Relaxed structures: Ba2AgP

In Ba2AgP, every P atom was replaced by N or Sb. Each began in the structure of Ba2AgP, and the atoms and the lattice relaxed within its symmetry.

Ba2AgP (R3m), relaxed in PBEsol (our DFT code):
{"group": "R3m", "cell": {"a": 4.583, "c": 23.985}, "sites": [["Ag", "3a", 0, 0, 0.4338], ["Ba", "3a", 0, 0, 0.0017], ["Ba", "3a", 0, 0, 0.1942], ["P", "3a", 0, 0, 0.5972]]}

Ba2AgP (R3m), relaxed in WC (GPAW):
{"group": "R3m", "cell": {"a": 4.599, "c": 24.014}, "sites": [["Ag", "3a", 0, 0, 0.5663], ["Ba", "3a", 0, 0, 0.806], ["Ba", "3a", 0, 0, 0.9981], ["P", "3a", 0, 0, 0.4028]]}

Ba2AgP (R3m), relaxed in SCAN (VASP):
{"group": "R3m", "cell": {"a": 4.659, "c": 24.29}, "sites": [["Ag", "3a", 0, 0, 0.5666], ["Ba", "3a", 0, 0, 0.805], ["Ba", "3a", 0, 0, 0.9987], ["P", "3a", 0, 0, 0.4028]]}

Ba2AgP (R3m), relaxed in LDA (SIESTA):
{"group": "R3m", "cell": {"a": 4.527, "c": 23.481}, "sites": [["Ag", "3a", 0, 0, 0.5658], ["Ba", "3a", 0, 0, 0.8076], ["Ba", "3a", 0, 0, 0.9966], ["P", "3a", 0, 0, 0.4031]]}

Ba2AgN (R3m), unstable to distortion according to a learned potential, relaxed in PBEsol (our DFT code):
{"group": "R3m", "cell": {"a": 3.957, "c": 24.328}, "sites": [["Ag", "3a", 0, 0, 0.5679], ["Ba", "3a", 0, 0, 0.0074], ["Ba", "3a", 0, 0, 0.7964], ["N", "3a", 0, 0, 0.4014]]}

Ba2AgN (R3m), unstable to distortion according to a learned potential, relaxed in r2SCAN-L (VASP):
{"group": "R3m", "cell": {"a": 4.044, "c": 24.668}, "sites": [["Ag", "3a", 0, 0, 0.5681], ["Ba", "3a", 0, 0, 0.0081], ["Ba", "3a", 0, 0, 0.7954], ["N", "3a", 0, 0, 0.4015]]}

Ba2AgN (R3m), unstable to distortion according to a learned potential, relaxed in SCAN (VASP):
{"group": "R3m", "cell": {"a": 4.036, "c": 24.446}, "sites": [["Ag", "3a", 0, 0, 0.5682], ["Ba", "3a", 0, 0, 0.0074], ["Ba", "3a", 0, 0, 0.796], ["N", "3a", 0, 0, 0.4015]]}

Ba2AgSb (R3m), relaxed in PBEsol (our DFT code):
{"group": "R3m", "cell": {"a": 4.91, "c": 23.961}, "sites": [["Ag", "3a", 0, 0, 0.4365], ["Ba", "3a", 0, 0, 0.0069], ["Ba", "3a", 0, 0, 0.1876], ["Sb", "3a", 0, 0, 0.5959]]}

Ba2AgSb (R3m), relaxed in WC (GPAW):
{"group": "R3m", "cell": {"a": 4.917, "c": 24.026}, "sites": [["Ag", "3a", 0, 0, 0.4361], ["Ba", "3a", 0, 0, 0.0071], ["Ba", "3a", 0, 0, 0.1877], ["Sb", "3a", 0, 0, 0.5961]]}

Ba2AgSb (R3m), relaxed in SCAN (VASP):
{"group": "R3m", "cell": {"a": 4.983, "c": 24.484}, "sites": [["Ag", "3a", 0, 0, 0.4352], ["Ba", "3a", 0, 0, 0.0062], ["Ba", "3a", 0, 0, 0.1892], ["Sb", "3a", 0, 0, 0.5963]]}

Ba2AgSb (R3m), relaxed in LDA (SIESTA):
{"group": "R3m", "cell": {"a": 4.819, "c": 23.552}, "sites": [["Ag", "3a", 0, 0, 0.4362], ["Ba", "3a", 0, 0, 0.0087], ["Ba", "3a", 0, 0, 0.1861], ["Sb", "3a", 0, 0, 0.5959]]}
